Relaxed structures: Ba

One point defect at a time was put into pure Ba: Ba vacancy; Ne interstitial; He interstitial. The perfect cell has 36 atoms. Its lattice was held, and the atoms relaxed.

A neutral Ba vacancy in Ba (P63/mmc), 36-atom cell, relaxed in r2SCAN:
{"group": "P-6m2", "cell": {"a": 13.544, "c": 14.976}, "sites": [["Ba", "1b", 0, 0, 0.5], ["Ba", "1c", "1/3", "2/3", 0], ["Ba", "1d", "1/3", "2/3", 0.5], ["Ba", "1e", "2/3", "1/3", 0], ["Ba", "1f", "2/3", "1/3", 0.5], ["Ba", "6l", 0.3301, 0.0004, 0], ["Ba", "6m", 0.001, 0.3341, 0.5], ["Ba", "6n", 0.1105, 0.5552, 0.2482], ["Ba", "6n", 0.1109, 0.2219, 0.2475], ["Ba", "6n", 0.4475, 0.2238, 0.2521]]}

A neutral Ba vacancy in Ba (P63/mmc), 36-atom cell, relaxed in PBEsol:
{"group": "P-6m2", "cell": {"a": 13.018, "c": 14.17}, "sites": [["Ba", "1b", 0, 0, 0.5], ["Ba", "1c", "1/3", "2/3", 0], ["Ba", "1d", "1/3", "2/3", 0.5], ["Ba", "1e", "2/3", "1/3", 0], ["Ba", "1f", "2/3", "1/3", 0.5], ["Ba", "6l", 0.331, 0.0004, 0], ["Ba", "6m", 0.0006, 0.3335, 0.5], ["Ba", "6n", 0.1102, 0.5551, 0.2488], ["Ba", "6n", 0.1107, 0.2214, 0.2478], ["Ba", "6n", 0.4471, 0.2236, 0.2515]]}

A neutral Ne interstitial in Ba (P63/mmc), 36-atom cell, relaxed in r2SCAN:
37
Lattice="13.5441 0 0 -6.772 11.7295 0 0 0 14.9757" pbc="T T T"
Ba -0.119 2.56 1.75
Ba 4.623 2.56 1.749
Ba 2.252 6.666 1.75
Ba 9.024 2.631 1.852
Ba -2.238 6.521 1.899
Ba 6.742 6.521 1.899
Ba -0.011 10.442 1.852
Ba 4.515 10.442 1.852
Ba -4.52 10.472 1.899
Ne 2.254 3.924 3.735
Ba 6.743 1.336 5.582
Ba 11.305 1.336 5.582
Ba 9.023 5.226 5.629
Ba -2.258 9.145 5.629
Ba 2.252 9.114 5.582
Ba 6.761 9.145 5.629
Ba 2.251 1.191 5.731
Ba -0.119 5.298 5.731
Ba 4.622 5.297 5.73
Ba -0.016 2.619 9.342
Ba 4.519 2.619 9.341
Ba 9.024 2.642 9.321
Ba 2.252 6.547 9.342
Ba -0.021 10.436 9.321
Ba 4.524 10.436 9.322
Ba -2.271 6.539 9.418
Ba 6.774 6.539 9.418
Ba -4.52 10.436 9.418
Ba 6.774 1.318 13.039
Ba 11.274 1.318 13.039
Ba 2.252 9.15 13.039
Ba 2.252 1.31 13.115
Ba -0.016 5.238 13.115
Ba 4.519 5.238 13.115
Ba 9.023 5.215 13.135
Ba -2.248 9.15 13.135
Ba 6.751 9.15 13.135

A neutral Ne interstitial in Ba (P63/mmc), 36-atom cell, relaxed in PBEsol:
37
Lattice="13.0179 0 0 -6.5089 11.2738 0 0 0 14.1699" pbc="T T T"
Ba -0.123 2.454 1.645
Ba 4.45 2.455 1.645
Ba 2.164 6.416 1.646
Ba 8.673 2.521 1.756
Ba -2.157 6.27 1.791
Ba 6.487 6.271 1.791
Ba -0.005 10.039 1.756
Ba 4.333 10.038 1.756
Ba -4.345 10.057 1.79
Ne 2.166 3.776 3.534
Ba 6.487 1.281 5.288
Ba 10.86 1.281 5.287
Ba 8.673 5.03 5.323
Ba -2.175 8.786 5.322
Ba 2.164 8.77 5.288
Ba 6.504 8.787 5.322
Ba 2.164 1.136 5.432
Ba -0.121 5.096 5.432
Ba 4.45 5.097 5.433
Ba 8.673 2.534 8.828
Ba -0.015 10.033 8.828
Ba 4.344 10.033 8.828
Ba -0.014 2.518 8.852
Ba 4.342 2.518 8.852
Ba -2.191 6.29 8.905
Ba 2.164 6.291 8.853
Ba 6.519 6.29 8.904
Ba -4.345 10.02 8.904
Ba 6.519 1.261 12.344
Ba 10.826 1.261 12.343
Ba 2.164 8.805 12.344
Ba 2.164 1.261 12.396
Ba -0.014 5.033 12.396
Ba 4.342 5.033 12.396
Ba 8.673 5.017 12.42
Ba -2.166 8.792 12.42
Ba 6.494 8.792 12.42

A neutral He interstitial in Ba (P63/mmc), 36-atom cell, relaxed in r2SCAN:
{"group": "P-3m1", "cell": {"a": 13.544, "c": 14.976}, "sites": [["Ba", "6i", 0.11, 0.555, 0.3733], ["Ba", "6i", 0.1106, 0.5553, 0.8741], ["Ba", "6i", 0.1115, 0.223, 0.3741], ["Ba", "6i", 0.1152, 0.2304, 0.869], ["Ba", "6i", 0.221, 0.4421, 0.1234], ["Ba", "6i", 0.2225, 0.445, 0.622], ["He", "1a", 0, 0, 0]]}

A neutral He interstitial in Ba (P63/mmc), 36-atom cell, relaxed in PBEsol:
{"group": "P-3m1", "cell": {"a": 13.018, "c": 14.17}, "sites": [["Ba", "6i", 0.1106, 0.5553, 0.374], ["Ba", "6i", 0.111, 0.5555, 0.8745], ["Ba", "6i", 0.1114, 0.2229, 0.3747], ["Ba", "6i", 0.1148, 0.2295, 0.8696], ["Ba", "6i", 0.2214, 0.4428, 0.1237], ["Ba", "6i", 0.2227, 0.4455, 0.6231], ["He", "1a", 0, 0, 0]]}
